Crystal record: Ta2Nb2WP5 (R-3m)

This crystal was built from Ta2Nb2WC5 (R-3m; itself made from TaC by substitution) by replacing C by P.

PBEsol: plane-wave DFT (Quantum ESPRESSO), gave the structure
PET-OMat-S: machine-learned potential, relaxed for itself

Computing times, on virtual CPUs of a shared server
Method | k-points | One run
PBEsol (Quantum ESPRESSO) | 9×9×9 | 4.7 min on 8 CPUs
LAK (VASP) | 9×9×9 | not given
PET-OMat-S | n/a | under 1 s on 1 CPU
One run is the wall time to compute the 10-atom cell from scratch, at fixed geometry with those k-points, plus any analysis of its bands, orbitals and charges, which differs between methods.

A machine-learned potential finds that this structure, once disturbed, distorts and gains at least 259 meV per atom. The density of states is a broadened average over interpolated bands, and can be 20% or more from the value at the Fermi level itself. The formation energy's elemental references include orthorhombic P.

data_Ta2Nb2WP5
_symmetry_space_group_name_H-M 'R-3m'
_symmetry_Int_Tables_number 166
_cell_length_a 3.551
_cell_length_b 3.551
_cell_length_c 43.014
_cell_angle_alpha 90
_cell_angle_beta 90
_cell_angle_gamma 120
loop_
_atom_site_label
_atom_site_fract_x
_atom_site_fract_y
_atom_site_fract_z
P1 0 0 0.3011
P2 0 0 0.0989
P3 0 0 0.5
Nb1 0 0 0.203
Ta1 0 0 0.4017
W1 0 0 0

Property | PBEsol | PET-OMat-S
Formation energy (eV/atom) | −0.410 | −0.327
Volume per atom (Å³) | 15.66 | 16.21
Bulk modulus (GPa) | n/a | 163
Density of states at E_F (states/eV per atom) | 0.72 | n/a

It has no band gap in PBEsol, and the states at the Fermi level are mainly Nb d, Ta d and W d.

At 0 K, PET-OMat-S finds it unstable, with imaginary vibration at the zone centre (down to 36i cm⁻¹).